Relaxed structures: C26H12S8

In C26H12S8, every S atom was replaced by O, Se or Te. Each began in the structure of C26H12S8, and the atoms and the lattice relaxed within its symmetry.

C26H12Se8 (P-1), relaxed in r2SCAN+D3(BJ):
{"group": "P-1", "cell": {"a": 6.398, "b": 13.533, "c": 15.287, "alpha": 105.46, "beta": 99.65, "gamma": 90.76}, "sites": [["C", "2i", 0.0174, 0.3533, 0.3868], ["C", "2i", 0.0235, 0.7391, 0.2558], ["C", "2i", 0.0278, 0.305, 0.4567], ["C", "2i", 0.0854, 0.0272, 0.9953], ["C", "2i", 0.1391, 0.2514, 0.6948], ["C", "2i", 0.1448, 0.5764, 0.614], ["C", "2i", 0.1523, 0.0264, 0.9108], ["C", "2i", 0.1735, 0.322, 0.329], ["C", "2i", 0.1976, 0.9961, 0.7421], ["C", "2i", 0.2011, 0.8096, 0.2664], ["C", "2i", 0.2218, 0.3518, 0.2519], ["C", "2i", 0.2498, 0.4175, 0.7886], ["C", "2i", 0.2666, 0.5676, 0.5468], ["C", "2i", 0.2724, 0.681, 0.9585], ["C", "2i", 0.2893, 0.3366, 0.7197], ["C", "2i", 0.304, 0.2493, 0.3541], ["C", "2i", 0.313, 0.8269, 0.2026], ["C", "2i", 0.3206, 0.7051, 0.8791], ["C", "2i", 0.3239, 0.0804, 0.8984], ["C", "2i", 0.3519, 0.0637, 0.8053], ["C", "2i", 0.3869, 0.304, 0.2148], ["C", "2i", 0.4311, 0.6394, 0.006], ["C", "2i", 0.4405, 0.5043, 0.5333], ["C", "2i", 0.48, 0.3177, 0.1397], ["C", "2i", 0.4816, 0.0566, 0.6679], ["C", "2i", 0.4894, 0.8999, 0.2374], ["H", "2i", 0.1199, 0.6947, 0.98], ["H", "2i", 0.1387, 0.4104, 0.2259], ["H", "2i", 0.1544, 0.1809, 0.6429], ["H", "2i", 0.1734, 0.5322, 0.6639], ["H", "2i", 0.1848, 0.0768, 0.0567], ["H", "2i", 0.2073, 0.7377, 0.835], ["H", "2i", 0.2671, 0.7882, 0.13], ["H", "2i", 0.3417, 0.4896, 0.8193], ["H", "2i", 0.427, 0.3365, 0.687], ["H", "2i", 0.4299, 0.131, 0.9562], ["H", "2i", 0.4323, 0.6157, 0.0681], ["H", "2i", 0.4763, 0.4596, 0.5829], ["Se", "2i", 0.0004, 0.9436, 0.7964], ["Se", "2i", 0.0027, 0.3915, 0.8301], ["Se", "2i", 0.1756, 0.6542, 0.4696], ["Se", "2i", 0.2387, 0.9667, 0.6199], ["Se", "2i", 0.2428, 0.212, 0.457], ["Se", "2i", 0.3196, 0.8924, 0.3865], ["Se", "2i", 0.328, 0.3724, 0.0484], ["Se", "2i", 0.4972, 0.791, 0.7215]]}

C26H12Se8 (P-1), held on the lattice of C26H12S8, relaxed in rVV10:
{"group": "P-1", "cell": {"a": 5.998, "b": 13.437, "c": 15.227, "alpha": 107.84, "beta": 97.24, "gamma": 91.68}, "sites": [["C", "2i", 0.011, 0.2677, 0.7247], ["C", "2i", 0.0469, 0.347, 0.3742], ["C", "2i", 0.0558, 0.2991, 0.4435], ["C", "2i", 0.0933, 0.0283, 0.9969], ["C", "2i", 0.1248, 0.5818, 0.6236], ["C", "2i", 0.1567, 0.0336, 0.9115], ["C", "2i", 0.1742, 0.0065, 0.7386], ["C", "2i", 0.1746, 0.2569, 0.6673], ["C", "2i", 0.1804, 0.8026, 0.2837], ["C", "2i", 0.1932, 0.6877, 0.9844], ["C", "2i", 0.2118, 0.314, 0.3121], ["C", "2i", 0.2545, 0.7182, 0.9087], ["C", "2i", 0.2568, 0.5712, 0.5541], ["C", "2i", 0.2625, 0.3439, 0.2343], ["C", "2i", 0.2899, 0.8233, 0.2168], ["C", "2i", 0.3199, 0.4235, 0.7678], ["C", "2i", 0.3409, 0.0858, 0.8951], ["C", "2i", 0.3443, 0.3409, 0.6915], ["C", "2i", 0.3472, 0.2389, 0.332], ["C", "2i", 0.3514, 0.6372, 0.0246], ["C", "2i", 0.3523, 0.0707, 0.7988], ["C", "2i", 0.4337, 0.293, 0.1905], ["C", "2i", 0.4386, 0.5058, 0.5356], ["C", "2i", 0.4653, 0.6926, 0.8853], ["C", "2i", 0.4735, 0.0599, 0.654], ["C", "2i", 0.4829, 0.8959, 0.2495], ["H", "2i", 0.0322, 0.705, 0.0097], ["H", "2i", 0.1408, 0.7568, 0.8698], ["H", "2i", 0.1527, 0.5381, 0.6731], ["H", "2i", 0.1761, 0.4046, 0.2124], ["H", "2i", 0.1766, 0.1852, 0.6095], ["H", "2i", 0.2065, 0.0727, 0.0601], ["H", "2i", 0.2294, 0.7883, 0.1432], ["H", "2i", 0.3459, 0.6097, 0.0843], ["H", "2i", 0.4276, 0.495, 0.7989], ["H", "2i", 0.4687, 0.1319, 0.9514], ["H", "2i", 0.4785, 0.4624, 0.5852], ["H", "2i", 0.4855, 0.3383, 0.6525], ["Se", "2i", 0.0329, 0.0445, 0.2015], ["Se", "2i", 0.0606, 0.4014, 0.8201], ["Se", "2i", 0.1614, 0.6568, 0.4768], ["Se", "2i", 0.2023, 0.9714, 0.6112], ["Se", "2i", 0.2779, 0.1998, 0.4354], ["Se", "2i", 0.3287, 0.8824, 0.4062], ["Se", "2i", 0.3841, 0.3731, 0.031], ["Se", "2i", 0.4448, 0.8061, 0.7512]]}

C26H12Se8 (P-1), held on the lattice of C26H12S8, relaxed in r2SCAN+D3(BJ):
{"group": "P-1", "cell": {"a": 6.0, "b": 13.482, "c": 15.232, "alpha": 107.83, "beta": 96.95, "gamma": 91.76}, "sites": [["C", "2i", 0.0085, 0.2584, 0.7182], ["C", "2i", 0.0453, 0.3508, 0.3729], ["C", "2i", 0.0515, 0.3015, 0.4406], ["C", "2i", 0.0879, 0.0307, 0.9966], ["C", "2i", 0.125, 0.5782, 0.6233], ["C", "2i", 0.1505, 0.0356, 0.9113], ["C", "2i", 0.1662, 0.2448, 0.6583], ["C", "2i", 0.1772, 0.0038, 0.74], ["C", "2i", 0.1781, 0.6902, 0.9802], ["C", "2i", 0.1839, 0.8093, 0.2872], ["C", "2i", 0.2115, 0.3187, 0.3116], ["C", "2i", 0.245, 0.7188, 0.9049], ["C", "2i", 0.2569, 0.5698, 0.5543], ["C", "2i", 0.2689, 0.349, 0.2353], ["C", "2i", 0.2967, 0.8232, 0.2187], ["C", "2i", 0.3233, 0.4074, 0.7578], ["C", "2i", 0.328, 0.636, 0.0186], ["C", "2i", 0.3309, 0.0896, 0.8953], ["C", "2i", 0.3392, 0.3258, 0.6805], ["C", "2i", 0.3434, 0.2434, 0.3314], ["C", "2i", 0.3483, 0.0717, 0.7997], ["C", "2i", 0.4378, 0.5048, 0.535], ["C", "2i", 0.4414, 0.298, 0.1935], ["C", "2i", 0.4516, 0.6881, 0.881], ["C", "2i", 0.4751, 0.0548, 0.6558], ["C", "2i", 0.4867, 0.8962, 0.2488], ["H", "2i", 0.0201, 0.7108, 0.0062], ["H", "2i", 0.1393, 0.7601, 0.867], ["H", "2i", 0.1523, 0.5332, 0.671], ["H", "2i", 0.1615, 0.1736, 0.6006], ["H", "2i", 0.186, 0.4091, 0.2128], ["H", "2i", 0.1932, 0.0796, 0.0592], ["H", "2i", 0.2407, 0.7828, 0.1462], ["H", "2i", 0.3171, 0.608, 0.0771], ["H", "2i", 0.4344, 0.477, 0.7878], ["H", "2i", 0.4524, 0.1386, 0.9516], ["H", "2i", 0.4747, 0.4601, 0.5828], ["H", "2i", 0.4764, 0.3218, 0.6399], ["Se", "2i", 0.0272, 0.046, 0.2003], ["Se", "2i", 0.0713, 0.3881, 0.8127], ["Se", "2i", 0.1652, 0.6572, 0.4813], ["Se", "2i", 0.2149, 0.9637, 0.6152], ["Se", "2i", 0.2703, 0.2039, 0.4321], ["Se", "2i", 0.3226, 0.8961, 0.4057], ["Se", "2i", 0.413, 0.3809, 0.0382], ["Se", "2i", 0.4481, 0.8007, 0.7494]]}
